Relaxed structures: YOs2

Biaxial strain was applied to YOs2 in the (0001) plane. Positive strain is tensile. The atoms and the rest of the lattice relaxed, so that the only stress is the imposed one.

YOs2 (P63/mmc), relaxed in LDA (VASP):
{"group": "P6_3/mmc", "cell": {"a": 5.226, "c": 8.787}, "sites": [["Os", "2a", 0, 0, 0], ["Os", "6h", 0.171, 0.3421, 0.75], ["Y", "4f", "1/3", "2/3", 0.0654]]}

YOs2 (P63/mmc), -1.5% biaxial strain in the (0001) plane, relaxed in r2SCAN (VASP):
{"group": "P6_3/mmc", "cell": {"a": 5.188, "c": 9.07}, "sites": [["Os", "2a", 0, 0, 0], ["Os", "6h", 0.1705, 0.341, 0.75], ["Y", "4f", "1/3", "2/3", 0.0661]]}

YOs2 (P63/mmc), -1.5% biaxial strain in the (0001) plane, relaxed in PBEsol (GPAW):
{"group": "P6_3/mmc", "cell": {"a": 5.165, "c": 8.944}, "sites": [["Os", "2a", 0, 0, 0], ["Os", "6h", 0.1703, 0.3406, 0.75], ["Y", "4f", "1/3", "2/3", 0.0655]]}

YOs2 (P63/mmc), -1.5% biaxial strain in the (0001) plane, relaxed in LDA (VASP):
{"group": "P6_3/mmc", "cell": {"a": 5.147, "c": 8.932}, "sites": [["Os", "2a", 0, 0, 0], ["Os", "6h", 0.1703, 0.3405, 0.75], ["Y", "4f", "1/3", "2/3", 0.0655]]}

YOs2 (P63/mmc), -3% biaxial strain in the (0001) plane, relaxed in r2SCAN (VASP):
{"group": "P6_3/mmc", "cell": {"a": 5.109, "c": 9.201}, "sites": [["Os", "2a", 0, 0, 0], ["Os", "6h", 0.1701, 0.3403, 0.75], ["Y", "4f", "1/3", "2/3", 0.0666]]}

YOs2 (P63/mmc), -3% biaxial strain in the (0001) plane, relaxed in PBEsol (GPAW):
{"group": "P6_3/mmc", "cell": {"a": 5.087, "c": 9.065}, "sites": [["Os", "2a", 0, 0, 0], ["Os", "6h", 0.17, 0.3399, 0.75], ["Y", "4f", "1/3", "2/3", 0.066]]}

YOs2 (P63/mmc), -3% biaxial strain in the (0001) plane, relaxed in LDA (VASP):
{"group": "P6_3/mmc", "cell": {"a": 5.069, "c": 9.058}, "sites": [["Os", "2a", 0, 0, 0], ["Os", "6h", 0.17, 0.3399, 0.75], ["Y", "4f", "1/3", "2/3", 0.066]]}

YOs2 (P63/mmc), -4.5% biaxial strain in the (0001) plane, relaxed in r2SCAN (VASP):
{"group": "P6_3/mmc", "cell": {"a": 5.03, "c": 9.335}, "sites": [["Os", "2a", 0, 0, 0], ["Os", "6h", 0.1699, 0.3397, 0.75], ["Y", "4f", "1/3", "2/3", 0.0675]]}

YOs2 (P63/mmc), -4.5% biaxial strain in the (0001) plane, relaxed in PBEsol (GPAW):
{"group": "P6_3/mmc", "cell": {"a": 5.008, "c": 9.19}, "sites": [["Os", "2a", 0, 0, 0], ["Os", "6h", 0.1697, 0.3394, 0.75], ["Y", "4f", "1/3", "2/3", 0.0667]]}

YOs2 (P63/mmc), -4.5% biaxial strain in the (0001) plane, relaxed in LDA (VASP):
{"group": "P6_3/mmc", "cell": {"a": 4.991, "c": 9.188}, "sites": [["Os", "2a", 0, 0, 0], ["Os", "6h", 0.1697, 0.3394, 0.75], ["Y", "4f", "1/3", "2/3", 0.0667]]}

YOs2 (P63/mmc), -4.5% biaxial strain in the (0001) plane, other dimensions held, relaxed in r2SCAN (VASP):
{"group": "P6_3/mmc", "cell": {"a": 5.03, "c": 8.93}, "sites": [["Os", "2a", 0, 0, 0], ["Os", "6h", 0.1702, 0.3404, 0.75], ["Y", "4f", "1/3", "2/3", 0.065]]}

YOs2 (P63/mmc), -4.5% biaxial strain in the (0001) plane, other dimensions held, relaxed in PBEsol (GPAW):
{"group": "P6_3/mmc", "cell": {"a": 5.008, "c": 8.799}, "sites": [["Os", "2a", 0, 0, 0], ["Os", "6h", 0.1701, 0.3401, 0.75], ["Y", "4f", "1/3", "2/3", 0.0646]]}

YOs2 (P63/mmc), -4.5% biaxial strain in the (0001) plane, other dimensions held, relaxed in LDA (VASP):
{"group": "P6_3/mmc", "cell": {"a": 4.991, "c": 8.787}, "sites": [["Os", "2a", 0, 0, 0], ["Os", "6h", 0.1701, 0.3401, 0.75], ["Y", "4f", "1/3", "2/3", 0.0644]]}
